Relaxed structures: Xe

Hydrostatic pressure was applied to Xe. The atoms and the lattice relaxed at each pressure.

Xe (Im-3m), unstable to distortion according to a learned potential, relaxed in LDA (GPAW):
{"group": "Im-3m", "cell": {"a": 4.655}, "sites": [["Xe", "2a", 0, 0, 0]]}

Xe (Im-3m), at 0.5 GPa, relaxed in HSE06+D3 (VASP):
{"group": "Im-3m", "cell": {"a": 4.953}, "sites": [["Xe", "2a", 0, 0, 0]]}

Xe (Im-3m), at 0.5 GPa, relaxed in rVV10 (VASP):
{"group": "Im-3m", "cell": {"a": 4.697}, "sites": [["Xe", "2a", 0, 0, 0]]}

Xe (Im-3m), at 0.5 GPa, relaxed in r2SCAN+D3(BJ) (VASP):
{"group": "Im-3m", "cell": {"a": 4.812}, "sites": [["Xe", "2a", 0, 0, 0]]}

Xe (Im-3m), at 1 GPa, relaxed in HSE06+D3 (VASP):
{"group": "Im-3m", "cell": {"a": 4.804}, "sites": [["Xe", "2a", 0, 0, 0]]}

Xe (Im-3m), at 1 GPa, relaxed in rVV10 (VASP):
{"group": "Im-3m", "cell": {"a": 4.62}, "sites": [["Xe", "2a", 0, 0, 0]]}

Xe (Im-3m), at 1 GPa, relaxed in r2SCAN+D3(BJ) (VASP):
{"group": "Im-3m", "cell": {"a": 4.703}, "sites": [["Xe", "2a", 0, 0, 0]]}

Xe (Im-3m), at 1.5 GPa, relaxed in HSE06+D3 (VASP):
{"group": "Im-3m", "cell": {"a": 4.705}, "sites": [["Xe", "2a", 0, 0, 0]]}

Xe (Im-3m), at 1.5 GPa, relaxed in rVV10 (VASP):
{"group": "Im-3m", "cell": {"a": 4.561}, "sites": [["Xe", "2a", 0, 0, 0]]}

Xe (Im-3m), at 1.5 GPa, relaxed in r2SCAN+D3(BJ) (VASP):
{"group": "Im-3m", "cell": {"a": 4.626}, "sites": [["Xe", "2a", 0, 0, 0]]}

Xe (Im-3m), at 1.5 GPa, relaxed in LDA (GPAW):
{"group": "Im-3m", "cell": {"a": 4.433}, "sites": [["Xe", "2a", 0, 0, 0]]}
